Relaxed structures: Al5NAs4

Films of Al5NAs4 with (010) faces were cut to different thicknesses. Each has the bulk's composition, and bare surfaces. Indices refer to the conventional cell of the ordered crystal (Cm). The in-plane lattice was held at the bulk's, and all atoms relaxed.

Al5NAs4 (Cm), relaxed in PBEsol:
{"group": "Cm", "cell": {"a": 12.679, "b": 3.844, "c": 9.38, "beta": 120.95}, "sites": [["Al", "2a", 0.0094, 0, 0.9956], ["Al", "2a", 0.0624, 0.5, 0.3905], ["Al", "2a", 0.2059, 0, 0.8082], ["Al", "2a", 0.3314, 0.5, 0.252], ["Al", "2a", 0.3885, 0, 0.5467], ["As", "2a", 0.1133, 0.5, 0.1674], ["As", "2a", 0.1889, 0, 0.538], ["As", "2a", 0.3123, 0.5, 0.9789], ["As", "2a", 0.4896, 0.5, 0.7224], ["N", "2a", 0.3984, 0, 0.3504]]}

The (010) surface of Al5NAs4 (Cm), 3.8 Å film, relaxed in HSE06:
20
Lattice="11.2928 -0.0172 0 -2.4122 9.0713 0 0 0 14.922" pbc="T T F"
As 4.675 2.25 5.915
As 6.252 5.981 5.934
As 10.072 0.733 6.268
As 0.899 7.604 6.303
Al 5.915 8.202 6.856
Al 4.687 4.432 6.982
Al 3.191 0.801 7.155
Al 6.463 1.438 7.298
Al 3.017 7.385 7.411
N 4.275 8.705 7.401
Al 9.87 2.841 7.511
N -0.166 4.178 7.521
Al -0.389 5.982 7.624
Al 7.631 5.328 7.767
Al -2.166 8.976 7.94
Al 1.475 3.675 8.066
As 7.751 3.059 8.619
As 3.219 5.277 8.654
As 1.812 1.454 8.988
As 9.116 6.777 9.007

The (010) surface of Al5NAs4 (Cm), 3.8 Å film, relaxed in PBEsol:
20
Lattice="11.2437 0.0012 0 -2.3869 9.0708 0 0 0 14.922" pbc="T T F"
As 4.647 2.267 5.93
As 6.203 5.992 5.908
As 10.016 0.755 6.221
As 0.904 7.621 6.29
Al 5.923 8.204 6.881
Al 4.691 4.437 7.041
Al 3.186 0.807 7.196
Al 6.444 1.453 7.309
Al 3.02 7.381 7.419
N 4.277 8.712 7.439
Al 9.835 2.846 7.503
N -0.152 4.176 7.483
Al -0.371 5.987 7.613
Al 7.615 5.343 7.726
Al -2.125 8.971 7.881
Al 1.494 3.668 8.041
As 7.719 3.087 8.632
As 3.2 5.29 8.701
As 1.775 1.456 9.014
As 9.075 6.803 8.992

The (010) surface of Al5NAs4 (Cm), 3.8 Å film, relaxed in r2SCAN:
20
Lattice="11.3044 -0.022 0 -2.4185 9.0702 0 0 0 14.922" pbc="T T F"
As 4.681 2.249 5.924
As 6.258 5.979 5.943
As 10.081 0.726 6.277
As 0.9 7.599 6.312
Al 5.918 8.198 6.853
Al 4.688 4.433 6.977
Al 3.193 0.798 7.149
Al 6.466 1.436 7.3
Al 3.016 7.38 7.414
N 4.276 8.7 7.4
Al 9.877 2.834 7.508
N -0.167 4.176 7.522
Al -0.395 5.982 7.622
Al 7.636 5.322 7.773
Al -2.173 8.979 7.945
Al 1.475 3.674 8.069
As 7.762 3.053 8.61
As 3.22 5.272 8.645
As 1.815 1.455 8.979
As 9.123 6.773 8.998

The (010) surface of Al5NAs4 (Cm), 5.8 Å film, relaxed in HSE06:
30
Lattice="11.2928 -0.0172 0 -2.4122 9.0713 0 0 0 16.844" pbc="T T F"
As 9.894 0.571 6.209
As 5.243 2.054 6.172
As 6.21 6.122 6.179
As 1.539 7.514 6.204
Al 3.355 0.701 6.758
Al 4.705 4.346 6.776
Al 9.805 2.917 6.855
N -0.154 4.159 6.91
Al -0.24 5.965 6.863
Al 5.549 8.331 6.958
Al 10.967 0.079 8.422
As 1.717 1.439 8.422
Al 6.21 1.488 8.422
As 7.96 3.256 8.422
Al 0.892 3.773 8.422
As 3.048 5.014 8.422
Al 7.212 5.62 8.422
As 9.35 6.812 8.422
Al 2.779 7.477 8.422
N 4.364 8.674 8.422
N -0.154 4.159 9.933
Al 5.549 8.331 9.886
Al 9.805 2.917 9.989
Al -0.24 5.965 9.981
Al 3.355 0.701 10.086
Al 4.705 4.346 10.068
As 9.894 0.571 10.635
As 1.539 7.514 10.64
As 5.243 2.054 10.672
As 6.21 6.122 10.665

The (010) surface of Al5NAs4 (Cm), 5.8 Å film, relaxed in PBEsol:
30
Lattice="11.2437 0.0012 0 -2.3869 9.0708 0 0 0 16.844" pbc="T T F"
As 9.849 0.586 6.194
As 5.246 2.05 6.156
As 6.205 6.144 6.159
As 1.568 7.512 6.193
Al 3.353 0.701 6.769
Al 4.721 4.346 6.789
Al 9.756 2.932 6.861
N -0.143 4.158 6.898
Al -0.22 5.975 6.873
Al 5.526 8.347 6.95
Al 10.884 0.108 8.422
As 1.7 1.437 8.422
Al 6.16 1.492 8.422
As 7.897 3.276 8.422
Al 0.895 3.775 8.422
As 3.048 5.023 8.422
Al 7.157 5.655 8.422
As 9.306 6.838 8.422
Al 2.768 7.489 8.422
N 4.347 8.683 8.422
N -0.143 4.158 9.946
Al 5.526 8.347 9.894
Al 9.756 2.932 9.983
Al -0.22 5.975 9.971
Al 3.353 0.701 10.075
Al 4.721 4.346 10.055
As 9.849 0.586 10.65
As 5.246 2.05 10.688
As 6.205 6.144 10.685
As 1.568 7.512 10.651

The (010) surface of Al5NAs4 (Cm), 5.8 Å film, relaxed in r2SCAN:
30
Lattice="11.3044 -0.022 0 -2.4185 9.0702 0 0 0 16.844" pbc="T T F"
As 9.906 0.568 6.213
As 5.243 2.058 6.178
As 6.212 6.114 6.184
As 1.529 7.511 6.209
Al 3.358 0.701 6.751
Al 9.813 2.911 6.849
Al 4.7 4.346 6.769
N -0.154 4.158 6.912
Al -0.25 5.966 6.86
Al 5.557 8.324 6.954
Al 10.988 0.078 8.422
As 1.726 1.439 8.422
Al 6.221 1.49 8.422
As 7.976 3.251 8.422
Al 0.897 3.771 8.422
As 3.051 5.007 8.422
Al 7.221 5.608 8.422
As 9.354 6.807 8.422
Al 2.777 7.468 8.422
N 4.367 8.669 8.422
N -0.154 4.158 9.932
Al 5.557 8.324 9.89
Al 9.813 2.911 9.995
Al -0.25 5.966 9.984
Al 3.358 0.701 10.093
Al 4.7 4.346 10.075
As 9.906 0.568 10.631
As 1.529 7.511 10.635
As 5.243 2.058 10.666
As 6.212 6.114 10.66

The (010) surface of Al5NAs4 (Cm), 7.7 Å film, relaxed in HSE06:
40
Lattice="11.2928 -0.0172 0 -2.4122 9.0713 0 0 0 18.7659" pbc="T T F"
As 9.894 0.541 6.112
As 1.537 7.567 6.118
As 5.274 2.096 6.191
As 6.134 6.077 6.186
Al 3.401 0.738 6.826
Al 4.673 4.323 6.949
Al -0.128 5.957 6.944
Al 9.904 2.828 6.98
N -0.144 4.155 7.092
Al 5.667 8.289 7.113
Al 11.117 -0.002 8.177
Al 7.349 5.479 8.232
Al 2.803 7.526 8.272
As 1.733 1.49 8.418
Al 6.287 1.482 8.366
As 9.418 6.74 8.382
As 8.106 3.174 8.526
As 3.004 5.064 8.524
N 4.396 8.665 8.468
Al 0.88 3.799 8.574
As 9.857 0.52 10.242
As 1.253 7.718 10.24
Al 5.32 8.326 10.192
N -0.045 4.138 10.298
As 6.174 6.017 10.348
As 4.978 2.212 10.384
Al -0.566 6.027 10.399
Al 2.909 0.952 10.534
Al 9.655 2.982 10.494
Al 4.264 4.542 10.589
Al 1.227 3.762 11.653
N 4.297 8.682 11.674
Al 6.724 1.413 11.822
Al 3.052 7.372 11.786
Al -2.18 8.867 11.817
Al 7.841 5.265 11.94
As 1.694 1.55 12.58
As 8.389 3.023 12.648
As -1.578 6.641 12.574
As 3.042 5.086 12.654

The (010) surface of Al5NAs4 (Cm), 7.7 Å film, relaxed in PBEsol:
40
Lattice="11.2437 0.0012 0 -2.3869 9.0708 0 0 0 18.7659" pbc="T T F"
As 9.85 0.55 6.085
As 1.566 7.576 6.1
As 5.282 2.1 6.188
As 6.107 6.092 6.165
Al 3.405 0.741 6.846
Al -0.097 5.966 6.948
Al 9.862 2.832 6.982
Al 4.674 4.322 6.976
N -0.136 4.154 7.072
Al 5.659 8.302 7.116
Al 11.051 0.021 8.166
Al 7.311 5.497 8.216
Al 2.799 7.543 8.268
As 1.722 1.493 8.425
Al 6.253 1.491 8.379
As 9.381 6.762 8.374
As 8.064 3.189 8.535
As 2.986 5.08 8.53
N 4.388 8.676 8.478
Al 0.876 3.799 8.571
As 9.801 0.545 10.236
As 1.249 7.724 10.231
Al 5.305 8.335 10.195
N -0.041 4.14 10.288
As 6.151 6.029 10.341
As 4.952 2.226 10.392
Al -0.562 6.026 10.386
Al 2.883 0.961 10.55
Al 9.614 3.009 10.498
Al 4.236 4.556 10.6
Al 1.231 3.766 11.65
N 4.293 8.69 11.694
Al 6.718 1.431 11.818
Al 3.047 7.367 11.784
Al -2.142 8.857 11.79
Al 7.834 5.277 11.92
As 1.679 1.556 12.601
As -1.533 6.635 12.578
As 8.382 3.041 12.666
As 3.035 5.085 12.681

The (010) surface of Al5NAs4 (Cm), 7.7 Å film, relaxed in r2SCAN:
40
Lattice="11.3044 -0.022 0 -2.4185 9.0702 0 0 0 18.7659" pbc="T T F"
As 9.899 0.541 6.122
As 1.531 7.56 6.128
As 5.28 2.095 6.2
As 6.144 6.073 6.199
Al 3.404 0.735 6.81
Al 4.674 4.324 6.935
Al -0.142 5.957 6.936
Al 9.906 2.828 6.972
N -0.144 4.153 7.09
Al 5.663 8.285 7.105
Al 11.131 -0.005 8.18
Al 7.357 5.475 8.245
Al 2.8 7.517 8.278
As 1.739 1.487 8.403
Al 6.294 1.483 8.372
As 9.425 6.736 8.376
As 8.114 3.172 8.519
As 3.012 5.056 8.516
N 4.397 8.66 8.471
Al 0.888 3.794 8.568
As 9.873 0.509 10.25
As 1.253 7.718 10.247
Al 5.331 8.318 10.198
N -0.046 4.135 10.294
As 4.982 2.212 10.39
Al -0.567 6.029 10.394
As 6.182 6.011 10.363
Al 2.914 0.95 10.521
Al 9.661 2.971 10.488
Al 4.269 4.541 10.586
Al 1.22 3.761 11.661
N 4.299 8.678 11.676
Al 6.719 1.411 11.83
Al 3.045 7.374 11.794
Al -2.187 8.87 11.831
Al 7.847 5.259 11.955
As 1.701 1.549 12.567
As 8.393 3.014 12.638
As 3.038 5.087 12.644
As -1.582 6.641 12.566
